Relaxed structures: Ti2Zn3Rh3

In Ti2Zn3Rh3, every Zn atom was replaced by Co, Ni or Pt. Each began in the structure of Ti2Zn3Rh3, and the atoms and the lattice relaxed within its symmetry.

Ti2Zn3Rh3 (R-3m), relaxed in r2SCAN (VASP):
{"group": "R-3m", "cell": {"a": 5.529, "c": 12.83}, "sites": [["Rh", "9d", 0, 0.5, 0.5], ["Ti", "3a", 0, 0, 0], ["Ti", "3b", 0, 0, 0.5], ["Zn", "9e", 0, 0.5, 0]]}

Ti2Zn3Rh3 (R-3m), relaxed in PBEsol (VASP):
{"group": "R-3m", "cell": {"a": 5.488, "c": 12.761}, "sites": [["Rh", "9d", 0, 0.5, 0.5], ["Ti", "3a", 0, 0, 0], ["Ti", "3b", 0, 0, 0.5], ["Zn", "9e", 0, 0.5, 0]]}

Ti2Co3Rh3 (R-3m), relaxed in PBEsol (VASP):
{"group": "R-3m", "cell": {"a": 5.229, "c": 12.633}, "sites": [["Co", "9e", 0, 0.5, 0], ["Rh", "9d", 0, 0.5, 0.5], ["Ti", "3a", 0, 0, 0], ["Ti", "3b", 0, 0, 0.5]]}

Ti2Ni3Rh3 (R-3m), relaxed in PBEsol (VASP):
{"group": "R-3m", "cell": {"a": 5.258, "c": 12.653}, "sites": [["Ni", "9e", 0, 0.5, 0], ["Rh", "9d", 0, 0.5, 0.5], ["Ti", "3a", 0, 0, 0], ["Ti", "3b", 0, 0, 0.5]]}

Ti2Pt3Rh3 (R-3m), relaxed in PBEsol (VASP):
{"group": "R-3m", "cell": {"a": 5.437, "c": 13.306}, "sites": [["Pt", "9e", 0, 0.5, 0], ["Rh", "9d", 0, 0.5, 0.5], ["Ti", "3a", 0, 0, 0], ["Ti", "3b", 0, 0, 0.5]]}

Ti2Pt3Rh3 (R-3m), held on the lattice of Ti2Zn3Rh3, relaxed in r2SCAN (VASP):
{"group": "R-3m", "cell": {"a": 5.529, "c": 12.83}, "sites": [["Pt", "9e", 0, 0.5, 0], ["Rh", "9d", 0, 0.5, 0.5], ["Ti", "3a", 0, 0, 0], ["Ti", "3b", 0, 0, 0.5]]}

Ti2Pt3Rh3 (R-3m), held on the lattice of Ti2Zn3Rh3, relaxed in PBEsol (VASP):
{"group": "R-3m", "cell": {"a": 5.488, "c": 12.761}, "sites": [["Pt", "9e", 0, 0.5, 0], ["Rh", "9d", 0, 0.5, 0.5], ["Ti", "3a", 0, 0, 0], ["Ti", "3b", 0, 0, 0.5]]}
